Relaxed structures: CuInSe2

In CuInSe2, every Cu atom was replaced by Li, K or Ag. Each began in the structure of CuInSe2, and the atoms and the lattice relaxed within its symmetry.

KInSe2 (I-42d), unstable to distortion according to a learned potential, relaxed in PBE:
{"group": "I-42d", "cell": {"a": 7.564, "c": 9.637}, "sites": [["In", "4b", 0, 0, 0.5], ["K", "4a", 0, 0, 0], ["Se", "8d", 0.1799, 0.25, 0.625]]}
